Computed properties of Sn2PbCdTe4 (Cmmm)

Sn2PbCdTe4 was built from Pb3CdTe4 (Cmmm; itself made from PbTe by substitution) by replacing 66.7% of the Pb by Sn in an ordered pattern.

PBEsol: plane-wave DFT (GPAW), gave the structure
PET-OMAD-S: machine-learned potential, relaxed for itself
r2SCAN: meta-GGA DFT (VASP), relaxed for itself

Computing times, on virtual CPUs of a shared Intel Xeon server
Method | k-points | One run
PBEsol (GPAW) | 5×5×9 | 4.2 min on 2 CPUs
r2SCAN (VASP) | 5×5×9 | not given
HSE06 (VASP) | 3×3×5 | not given
PET-OMAD-S | n/a | under 1 s on 1 CPU
One run is the wall time to compute the 8-atom cell from scratch, at fixed geometry with those k-points, plus any analysis of its bands, orbitals and charges, which differs between methods.

Property | PBEsol | PET-OMAD-S | r2SCAN
Formation energy (eV/atom) | −0.295 | −0.311 | n/a
Volume per atom (Å³) | 30.31 | 30.41 | 31.79
Bulk modulus (GPa) | 49 | 43 | n/a
Shear modulus (GPa) | 22 | 20 | n/a
Debye temperature from elasticity (K) | 186 | 177 | n/a

It has no band gap in PBEsol.

At 0 K, PET-OMAD-S finds no imaginary vibration in a supercell of 16 atoms. Its PBEsol energy of mixing from Pb3CdTe4 and Sn3CdTe4 in the Cmmm structure is −5 meV/atom.

data_Sn2PbCdTe4
_symmetry_space_group_name_H-M 'Cmmm'
_symmetry_Int_Tables_number 65
_cell_length_a 8.805
_cell_length_b 12.483
_cell_length_c 4.412
_cell_angle_alpha 90
_cell_angle_beta 90
_cell_angle_gamma 90
loop_
_atom_site_label
_atom_site_fract_x
_atom_site_fract_y
_atom_site_fract_z
Cd1 0 0 0.5
Te1 0.235 0 0
Te2 0 0.2433 0.5
Sn1 0.25 0.25 0
Pb1 0 0.5 0.5

Cd has 6 Te at 3.02 to 3.04 Å; Sn has 6 Te at 3.12 Å.